Crystal record: HgMg3Te3Se (Pm)

This crystal was built from HgZn3Te4 (Amm2; itself made from ZnTe by substitution) by replacing Zn by Mg, then replacing 25% of the Te by Se in an ordered pattern.

Method
We optimised the atoms and lattice with plane-wave r2SCAN in our DFT code, keeping the symmetry. We then ran the hybrid HSE06 (our DFT code) and r2SCAN+SOC (VASP) on the result. For comparison we relaxed it with PBEsol (VASP).

Computing times, on virtual CPUs of a shared AMD EPYC server
Method | k-points | One run
r2SCAN (our DFT code) | 5×3×3 | 83 s on 1 CPU
PBEsol (VASP) | 5×3×3 | not given
r2SCAN+SOC (VASP) | 5×3×3 | not given
TM (VASP) | 5×3×3 | not given
HSE06 (our DFT code) | 3×2×2 | 67 s on 1 CPU
One run is the wall time to compute the 8-atom cell from scratch, at fixed geometry with those k-points, plus any analysis of its bands, orbitals and charges, which differs between methods.

Structure
The crystal is monoclinic (Pm). Its primitive cell in fractional coordinates:
a, b, c = 4.518, 7.786, 7.783 Å; α, β, γ = 70.74°, 90°, 90°
Mg 0 0.766 0.2619
Mg 0.5 0.7584 0.7291
Mg 0 0.2389 0.7558
Se 0.5 0.8686 0.375
Te 0 0.8649 0.8795
Te 0 0.3815 0.3805
Te 0.5 0.3768 0.867
Hg 0.5 0.2451 0.2511

Hg has 1 Se at 2.77 and 3 Te at 2.82 Å.

Properties
Band gap (eV): r2SCAN gives 1.18, HSE06 gives 1.58, PBEsol gives 0.76, r2SCAN+SOC gives 0.97
Formation energy (eV/atom): r2SCAN gives −0.900, PBEsol gives −0.707
Volume per atom (Å³): r2SCAN gives 32.31, PBEsol gives 31.84
Bulk modulus (GPa): PBEsol gives 39
Harmonic-mean electron mass (m_e): r2SCAN gives 0.136, PBEsol gives 0.098
Harmonic-mean hole mass (m_e): r2SCAN gives 0.31, PBEsol gives 0.24
Shear modulus (GPa): PBEsol gives 13

In r2SCAN the gap is direct; the valence edge is mainly Te p. Local-orbital PBEsol in the program CP2K has no result, as it failed a test of convergence.

Stability
At 0 K, r2SCAN finds a vibration that is very soft or unstable. Its r2SCAN energy of mixing from HgMg3Te4 and HgMg3Se4 in the Amm2 structure is +16 meV/atom.